RhAlI6 (C2)

RhAlI6 was built from RhAlCl6 (C2) by replacing Cl by I.

We optimised the atoms and lattice with plane-wave HSE06+D3 in VASP, keeping the symmetry. We then ran r2SCAN (GPAW) on the result. For comparison we relaxed it with r2SCAN+D3(BJ) (our DFT code) and the machine-learned potential SevenNet-0+D3(BJ).

Computing times, on virtual CPUs of a shared AMD EPYC server
Method | k-points | One run
HSE06+D3 (VASP) | 2×2×2 | not given
r2SCAN+D3(BJ) (our DFT code) | 5×5×5 | 2.6 min on 1 CPU
r2SCAN (GPAW) | 5×5×5 | not given
mBEEF (VASP) | 5×5×5 | not given
DD-RSH-CAM (our DFT code) | 3×3×3 | 79 s on 2 CPUs
SevenNet-0+D3(BJ) | n/a | under 1 s on 1 CPU
PBEsol+DMFT (w2dynamics) | 6×6×6 | not given
One run is the wall time to compute the 8-atom cell from scratch, at fixed geometry with those k-points, plus any analysis of its bands, orbitals and charges, which differs between methods. One run of DD-RSH-CAM (our DFT code) leaves out the run for its permittivity. Semilocal runs correct the energies, forces and stresses of HSE06+D3 (VASP) for a coarse k-mesh, and a single run's time leaves them out. DMFT's k-points and times are for primitive cells, which can have fewer atoms, and one run covers its bands and all the iterations of its loop.

Spin-orbit coupling is left out of the properties listed below, though the crystal holds I. The formation energy's elemental references include the I2 molecule. HSE06+D3 (VASP): In tests on layered crystals, this functional mostly had a layer's own lattice within 1%, but put the layers 2 to 3% too far apart. The HSE06+D3 k-mesh is coarse, which can put its gap about 0.1 eV off.

Band gap (eV): HSE06+D3 gives 2.25, r2SCAN+D3(BJ) gives 1.37, r2SCAN gives 1.52
Formation energy (eV/atom): r2SCAN+D3(BJ) gives −0.819, SevenNet-0+D3(BJ) gives −0.813
Volume per atom (Å³): HSE06+D3 gives 34.98, r2SCAN+D3(BJ) gives 34.14, SevenNet-0+D3(BJ) gives 32.92
Bulk modulus (GPa): SevenNet-0+D3(BJ) gives 18
Harmonic-mean electron mass (m_e): r2SCAN+D3(BJ) gives 0.961
Harmonic-mean hole mass (m_e): r2SCAN+D3(BJ) gives 1.42
Shear modulus (GPa): SevenNet-0+D3(BJ) gives 9

In HSE06+D3 the gap is indirect; the valence edge is mainly I p; the conduction edge is mainly Rh d and I p. Dynamical mean-field theory (PBEsol+DMFT in w2dynamics; U = 4.5 eV and J = 0.67 eV on Rh d; a static U of 3 eV on I p) describes the paramagnet at 600 K. Such results depend on U and J, and a gap is typically 0.6 eV off. The paramagnet is an insulator, whose states are 26% Rh d just below the gap and 38% just above. It has a gap of about 1.7 eV and no large unscreened d moment.

At 0 K, HSE06+D3 finds no imaginary vibration at the zone centre.

The crystal is monoclinic (C2). Its primitive cell in extended XYZ format, in Å:
8
Lattice="3.4364 -5.9478 0.0312 3.4364 5.9478 0.0312 -2.2134 0 6.8248" pbc="T T T"
Al 3.436 5.946 0.031
I 0.964 2.027 1.552
I 3.695 2.027 5.335
I 0.053 -0.157 5.314
I 4.606 -0.157 1.574
I 1.249 -1.868 1.542
I 3.41 -1.868 5.345
Rh 3.436 -1.982 0.031

Al has 6 I at 2.72 to 2.73 Å; Rh has 6 I at 2.66 Å.